Trigonal Re2Mo2SSe7 from first principles

Re2Mo2SSe7 was derived from W2Mo2SSe7 (P3m1; itself made from MoSe2 by substitution) by replacing W by Re.

Structure relaxed by PBE+D3(BJ) in the program VASP.

Computing times, on virtual CPUs of a shared server
Method | k-points | One run
PBE+D3(BJ) (VASP) | 11×11×1 | 2.4 min on 2 CPUs
One run is the wall time to compute the 12-atom cell from scratch, at fixed geometry with those k-points, plus any analysis of its bands, orbitals and charges, which differs between methods.

A machine-learned potential finds that this structure, once disturbed, distorts and gains at least 30 meV per atom. The density of states is a broadened average over interpolated bands, and can be 20% or more from the value at the Fermi level itself. The formation energy's elemental references include the S8 molecule.

data_Re2Mo2SSe7
_symmetry_space_group_name_H-M 'P3m1'
_symmetry_Int_Tables_number 156
_cell_length_a 3.232
_cell_length_b 3.232
_cell_length_c 25.24
_cell_angle_alpha 90
_cell_angle_beta 90
_cell_angle_gamma 120
loop_
_atom_site_label
_atom_site_fract_x
_atom_site_fract_y
_atom_site_fract_z
S1 0.3333 0.6667 0.0598
Se1 0 0 0.441
Se2 0.3333 0.6667 0.188
Se3 0 0 0.3056
Se4 0 0 0.9456
Se5 0.3333 0.6667 0.6931
Se6 0 0 0.8103
Se7 0.3333 0.6667 0.5588
Mo1 0 0 0.1202
Mo2 0 0 0.6259
Re1 0.3333 0.6667 0.3736
Re2 0.3333 0.6667 0.8782

Property | PBE+D3(BJ)
Formation energy (eV/atom) | −0.421
Volume per atom (Å³) | 19.03
Density of states within 0.4 eV of E_F (states/eV per atom) | 0.48

It has no band gap in PBE+D3(BJ), and the states at the Fermi level are mainly Re d.